Relaxed structures: CsH2I

In CsH2I, every Cs atom was replaced by Li, K or Rb. Each began in the structure of CsH2I, and the atoms and the lattice relaxed within its symmetry.

CsH2I (Pmmn), relaxed in BEEF-vdW (VASP) (doubtful: it relaxed to a cell whose proportions differ from the given one's by over 8%):
{"group": "Pmmn", "origin": 2, "cell": {"a": 5.601, "b": 5.714, "c": 8.778}, "sites": [["Cs", "2b", 0.25, 0.75, 0.728], ["H", "4e", 0.25, 0.1856, 0.025], ["I", "2b", 0.25, 0.75, 0.2842]]}

CsH2I (Pmmn), relaxed in HSE06+D3 (VASP):
{"group": "Pmmn", "origin": 2, "cell": {"a": 5.45, "b": 5.665, "c": 8.258}, "sites": [["Cs", "2b", 0.25, 0.75, 0.7367], ["H", "4e", 0.25, 0.184, 0.0346], ["I", "2b", 0.25, 0.75, 0.2742]]}

CsH2I (Pmmn), relaxed in optB88-vdW (CP2K):
{"group": "Pmmn", "origin": 2, "cell": {"a": 5.46, "b": 5.642, "c": 8.038}, "sites": [["Cs", "2b", 0.25, 0.75, 0.7462], ["H", "4e", 0.25, 0.1835, 0.03], ["I", "2b", 0.25, 0.75, 0.2724]]}

LiH2I (Pmmn), relaxed in rVV10 (our DFT code):
{"group": "Pmmn", "origin": 2, "cell": {"a": 4.111, "b": 4.122, "c": 9.557}, "sites": [["H", "4e", 0.25, 0.1592, 0.0106], ["I", "2b", 0.25, 0.75, 0.3265], ["Li", "2b", 0.25, 0.75, 0.6235]]}

LiH2I (Pmmn), relaxed in BEEF-vdW (VASP):
{"group": "Pmmn", "origin": 2, "cell": {"a": 4.151, "b": 4.159, "c": 10.327}, "sites": [["H", "4e", 0.25, 0.1617, 0.0111], ["I", "2b", 0.25, 0.75, 0.3392], ["Li", "2b", 0.25, 0.75, 0.6123]]}

LiH2I (Pmmn), relaxed in HSE06+D3 (VASP):
{"group": "Pmmn", "origin": 2, "cell": {"a": 4.08, "b": 4.083, "c": 9.719}, "sites": [["H", "4e", 0.25, 0.1588, 0.0087], ["I", "2b", 0.25, 0.75, 0.331], ["Li", "2b", 0.25, 0.75, 0.6189]]}

KH2I (Pmmn), unstable to distortion according to a learned potential, relaxed in rVV10 (our DFT code):
{"group": "Pmmn", "origin": 2, "cell": {"a": 4.81, "b": 5.051, "c": 8.781}, "sites": [["H", "4e", 0.25, 0.1756, 0.0299], ["I", "2b", 0.25, 0.75, 0.3035], ["K", "2b", 0.25, 0.75, 0.7005]]}

KH2I (Pmmn), unstable to distortion according to a learned potential, relaxed in BEEF-vdW (VASP) (doubtful: it relaxed to a cell whose proportions differ from the given one's by over 8%):
{"group": "Pmmn", "origin": 2, "cell": {"a": 5.012, "b": 5.061, "c": 10.139}, "sites": [["H", "4e", 0.25, 0.1772, 0.015], ["I", "2b", 0.25, 0.75, 0.3155], ["K", "2b", 0.25, 0.75, 0.6704]]}

KH2I (Pmmn), unstable to distortion according to a learned potential, relaxed in HSE06+D3 (VASP):
{"group": "Pmmn", "origin": 2, "cell": {"a": 4.901, "b": 4.995, "c": 9.52}, "sites": [["H", "4e", 0.25, 0.1753, 0.0228], ["I", "2b", 0.25, 0.75, 0.3103], ["K", "2b", 0.25, 0.75, 0.6802]]}

KH2I (Pmmn), unstable to distortion according to a learned potential, relaxed in optB88-vdW (CP2K):
{"group": "Pmmn", "origin": 2, "cell": {"a": 4.844, "b": 5.007, "c": 9.25}, "sites": [["H", "4e", 0.25, 0.1752, 0.0254], ["I", "2b", 0.25, 0.75, 0.3104], ["K", "2b", 0.25, 0.75, 0.6878]]}

RbH2I (Pmmn), unstable to distortion according to a learned potential, relaxed in BEEF-vdW (VASP) (doubtful: it relaxed to a cell whose proportions differ from the given one's by over 8%):
{"group": "Pmmn", "origin": 2, "cell": {"a": 5.23, "b": 5.353, "c": 9.593}, "sites": [["H", "4e", 0.25, 0.1811, 0.0219], ["I", "2b", 0.25, 0.75, 0.3048], ["Rb", "2b", 0.25, 0.75, 0.695]]}

RbH2I (Pmmn), held on the lattice of CsH2I, relaxed in r2SCAN+D3(BJ) (our DFT code):
{"group": "Pmmn", "origin": 2, "cell": {"a": 5.448, "b": 5.632, "c": 7.986}, "sites": [["H", "4e", 0.25, 0.1837, 0.039], ["I", "2b", 0.25, 0.75, 0.2785], ["Rb", "2b", 0.25, 0.75, 0.7389]]}

RbH2I (Pmmn), held on the lattice of CsH2I, relaxed in rVV10 (our DFT code):
{"group": "Pmmn", "origin": 2, "cell": {"a": 5.403, "b": 5.585, "c": 7.895}, "sites": [["H", "4e", 0.25, 0.1825, 0.0388], ["I", "2b", 0.25, 0.75, 0.2767], ["Rb", "2b", 0.25, 0.75, 0.7409]]}

RbH2I (Pmmn), held on the lattice of CsH2I, relaxed in BEEF-vdW (VASP) (doubtful: it relaxed to a cell whose proportions differ from the given one's by over 8%):
{"group": "Pmmn", "origin": 2, "cell": {"a": 5.603, "b": 5.71, "c": 8.788}, "sites": [["H", "4e", 0.25, 0.1855, 0.0283], ["I", "2b", 0.25, 0.75, 0.2917], ["Rb", "2b", 0.25, 0.75, 0.7133]]}

RbH2I (Pmmn), held on the lattice of CsH2I, relaxed in HSE06+D3 (VASP):
{"group": "Pmmn", "origin": 2, "cell": {"a": 5.465, "b": 5.677, "c": 8.208}, "sites": [["H", "4e", 0.25, 0.1841, 0.0395], ["I", "2b", 0.25, 0.75, 0.2815], ["Rb", "2b", 0.25, 0.75, 0.7252]]}
